Relaxed structures: Cs6AgAuO2

In Cs6AgAuO2, every O atom was replaced by S or Se. Each began in the structure of Cs6AgAuO2, and the atoms and the lattice relaxed within its symmetry.

Cs6AgAuO2 (P-6m2), relaxed in HSE06 (VASP):
{"group": "P-6m2", "cell": {"a": 8.218, "c": 7.245}, "sites": [["Ag", "1b", 0, 0, 0.5], ["Au", "1c", "1/3", "2/3", 0], ["Cs", "3j", 0.3623, 0.1811, 0], ["Cs", "3k", 0.5141, 0.0283, 0.5], ["O", "2i", "2/3", "1/3", 0.2504]]}

Cs6AgAuO2 (P-6m2), relaxed in SCAN (VASP):
{"group": "P-6m2", "cell": {"a": 7.903, "c": 7.103}, "sites": [["Ag", "1b", 0, 0, 0.5], ["Au", "1c", "1/3", "2/3", 0], ["Cs", "3j", 0.3489, 0.1744, 0], ["Cs", "3k", 0.5074, 0.0149, 0.5], ["O", "2i", "2/3", "1/3", 0.2504]]}

Cs6AgAuO2 (P-6m2), relaxed in TM (VASP):
{"group": "P-6m2", "cell": {"a": 7.8, "c": 7.015}, "sites": [["Ag", "1b", 0, 0, 0.5], ["Au", "1c", "1/3", "2/3", 0], ["Cs", "3j", 0.3447, 0.1724, 0], ["Cs", "3k", 0.5053, 0.0106, 0.5], ["O", "2i", "2/3", "1/3", 0.2504]]}

Cs6AgAuO2 (P-6m2), relaxed in AM05 (SIESTA):
{"group": "P-6m2", "cell": {"a": 7.955, "c": 7.052}, "sites": [["Ag", "1b", 0, 0, 0.5], ["Au", "1c", "1/3", "2/3", 0], ["Cs", "3j", 0.3527, 0.1763, 0], ["Cs", "3k", 0.5092, 0.0184, 0.5], ["O", "2i", "2/3", "1/3", 0.2504]]}

Cs6AgAuS2 (P-6m2), unstable to distortion according to a learned potential, relaxed in PBEsol (VASP):
{"group": "P-6m2", "cell": {"a": 8.31, "c": 8.372}, "sites": [["Ag", "1b", 0, 0, 0.5], ["Au", "1c", "1/3", "2/3", 0], ["Cs", "3j", 0.3286, 0.1643, 0], ["Cs", "3k", 0.0055, 0.5027, 0.5], ["S", "2i", "2/3", "1/3", 0.2507]]}

Cs6AgAuS2 (P-6m2), unstable to distortion according to a learned potential, relaxed in r2SCAN (VASP):
{"group": "P-6m2", "cell": {"a": 8.436, "c": 8.559}, "sites": [["Ag", "1b", 0, 0, 0.5], ["Au", "1c", "1/3", "2/3", 0], ["Cs", "3j", 0.3291, 0.1646, 0], ["Cs", "3k", 0.0049, 0.5025, 0.5], ["S", "2i", "2/3", "1/3", 0.2507]]}

Cs6AgAuS2 (P-6m2), unstable to distortion according to a learned potential, relaxed in TM (VASP):
{"group": "P-6m2", "cell": {"a": 8.277, "c": 8.339}, "sites": [["Ag", "1b", 0, 0, 0.5], ["Au", "1c", "1/3", "2/3", 0], ["Cs", "3j", 0.323, 0.1615, 0], ["Cs", "3k", 0.0113, 0.5056, 0.5], ["S", "2i", "2/3", "1/3", 0.2508]]}

Cs6AgAuS2 (P-6m2), unstable to distortion according to a learned potential, relaxed in AM05 (SIESTA):
{"group": "P-6m2", "cell": {"a": 8.507, "c": 8.433}, "sites": [["Ag", "1b", 0, 0, 0.5], ["Au", "1c", "1/3", "2/3", 0], ["Cs", "3j", 0.3339, 0.167, 0], ["Cs", "3k", 0.5002, 0.0004, 0.5], ["S", "2i", "2/3", "1/3", 0.2505]]}

Cs6AgAuSe2 (P-6m2), unstable to distortion according to a learned potential, relaxed in PBEsol (VASP):
{"group": "P-6m2", "cell": {"a": 8.439, "c": 8.769}, "sites": [["Ag", "1b", 0, 0, 0.5], ["Au", "1c", "1/3", "2/3", 0], ["Cs", "3j", 0.3251, 0.1625, 0], ["Cs", "3k", 0.009, 0.5045, 0.5], ["Se", "2i", "2/3", "1/3", 0.2507]]}

Cs6AgAuSe2 (P-6m2), unstable to distortion according to a learned potential, relaxed in r2SCAN (VASP):
{"group": "P-6m2", "cell": {"a": 8.563, "c": 8.971}, "sites": [["Ag", "1b", 0, 0, 0.5], ["Au", "1c", "1/3", "2/3", 0], ["Cs", "3j", 0.3258, 0.1629, 0], ["Cs", "3k", 0.0083, 0.5041, 0.5], ["Se", "2i", "2/3", "1/3", 0.2507]]}

Cs6AgAuSe2 (P-6m2), unstable to distortion according to a learned potential, relaxed in SCAN (VASP):
{"group": "P-6m2", "cell": {"a": 8.497, "c": 8.973}, "sites": [["Ag", "1b", 0, 0, 0.5], ["Au", "1c", "1/3", "2/3", 0], ["Cs", "3j", 0.325, 0.1625, 0], ["Cs", "3k", 0.0088, 0.5044, 0.5], ["Se", "2i", "2/3", "1/3", 0.2506]]}

Cs6AgAuSe2 (P-6m2), unstable to distortion according to a learned potential, relaxed in TM (VASP):
{"group": "P-6m2", "cell": {"a": 8.398, "c": 8.729}, "sites": [["Ag", "1b", 0, 0, 0.5], ["Au", "1c", "1/3", "2/3", 0], ["Cs", "3j", 0.3191, 0.1595, 0], ["Cs", "3k", 0.0151, 0.5076, 0.5], ["Se", "2i", "2/3", "1/3", 0.2508]]}

Cs6AgAuSe2 (P-6m2), unstable to distortion according to a learned potential, relaxed in AM05 (SIESTA):
{"group": "P-6m2", "cell": {"a": 8.639, "c": 8.789}, "sites": [["Ag", "1b", 0, 0, 0.5], ["Au", "1c", "1/3", "2/3", 0], ["Cs", "3j", 0.3295, 0.1648, 0], ["Cs", "3k", 0.0042, 0.5021, 0.5], ["Se", "2i", "2/3", "1/3", 0.2506]]}
